Relaxed structures: Ti2CN

One point defect at a time was put into Ti2CN: C vacancy (site 2 of 3); N vacancy (site 2 of 3); N vacancy (site 3 of 3). The perfect cell has 24 atoms. Its lattice was held, and the atoms relaxed.

Ti2CN (Amm2), relaxed in PBEsol (Quantum ESPRESSO):
{"group": "Amm2", "cell": {"a": 4.245, "b": 4.247, "c": 12.751}, "sites": [["C", "2a", 0, 0, 0.5005], ["C", "2a", 0, 0, 0.8334], ["C", "2b", 0.5, 0, 0.3324], ["N", "2a", 0, 0, 0.1658], ["N", "2b", 0.5, 0, 0.0012], ["N", "2b", 0.5, 0, 0.6667], ["Ti", "2a", 0, 0, 0.3329], ["Ti", "2a", 0, 0, 0.6665], ["Ti", "2a", 0, 0, 0.9995], ["Ti", "2b", 0.5, 0, 0.1683], ["Ti", "2b", 0.5, 0, 0.4997], ["Ti", "2b", 0.5, 0, 0.8328]]}

A neutral C vacancy (site 2 of 3) in Ti2CN (Amm2), 24-atom cell, relaxed in PBEsol (Quantum ESPRESSO):
23
Lattice="-4.2453 4.2465 0 4.2453 4.2465 0 0 -2.1233 -6.3757" pbc="T T T"
Ti 0 -2.05 -6.369
Ti -2.043 0 -6.375
Ti 2.043 0 -6.375
Ti -2.117 2.123 -4.265
C 0 2.136 -4.258
Ti 2.117 2.123 -4.265
C -2.108 4.246 -4.253
C 2.108 4.246 -4.253
Ti 0 0.005 -4.212
Ti 0 4.241 -4.152
C 0 6.358 -4.245
Ti 0 2.115 -2.152
Ti 0 6.379 -2.212
N 0 -0.017 -2.101
N -2.142 2.124 -2.11
N 2.142 2.124 -2.11
Ti -2.135 4.246 -2.126
Ti 2.135 4.246 -2.126
N 0 4.263 -2.12
C 0 2.124 -0.011
N -2.122 4.247 -0.016
Ti 0 4.173 -0.002
N 2.122 4.247 -0.016

A neutral N vacancy (site 2 of 3) in Ti2CN (Amm2), 24-atom cell, relaxed in PBEsol (Quantum ESPRESSO):
23
Lattice="-4.2453 4.2465 0 4.2453 4.2465 0 0 -2.1233 -6.3757" pbc="T T T"
Ti 0 2.118 -6.303
Ti 0 6.375 -6.347
Ti 0 -0.006 -4.276
C 0 2.132 -4.258
Ti 0 4.252 -4.318
Ti -2.128 2.123 -4.233
Ti 2.128 2.123 -4.233
C -2.11 4.247 -4.232
C 2.11 4.247 -4.232
C 0 6.361 -4.241
N 0 0 -2.119
Ti 0 2.038 -2.126
N -2.123 2.123 -2.122
N 2.123 2.123 -2.122
Ti -2.215 4.247 -2.131
Ti 2.215 4.247 -2.131
Ti 0 6.455 -2.124
Ti -2.114 2.124 -0.014
C 0 2.133 -0.022
Ti 2.114 2.124 -0.014
N -2.11 4.246 -0.02
N 2.11 4.246 -0.02
C 0 6.361 -0.003

A neutral N vacancy (site 3 of 3) in Ti2CN (Amm2), 24-atom cell, relaxed in PBEsol (Quantum ESPRESSO):
23
Lattice="-4.2453 4.2465 0 4.2453 4.2465 0 0 -2.1233 -6.3757" pbc="T T T"
Ti -0.007 0 -4.266
C -0.013 2.123 -4.255
Ti 0.007 4.247 -4.266
C 0.013 6.37 -4.255
Ti -2.123 2.116 -4.151
Ti 2.123 2.13 -4.211
C -2.123 4.239 -4.231
C 2.123 4.254 -4.249
Ti 2.123 4.236 -2.161
Ti -2.123 4.258 -2.209
N 0.015 0.001 -2.111
N -2.123 2.134 -2.132
Ti 0.013 2.123 -2.104
N 2.123 2.112 -2.115
N -0.015 4.247 -2.111
Ti -0.013 6.37 -2.104
C 0 2.123 -0.011
Ti 2.123 2.207 -0.004
Ti 0.084 4.246 -0.003
N 2.123 4.247 -0.017
Ti 4.161 4.246 -0.003
Ti 2.123 6.285 -0.008
C 0 6.37 -0.011
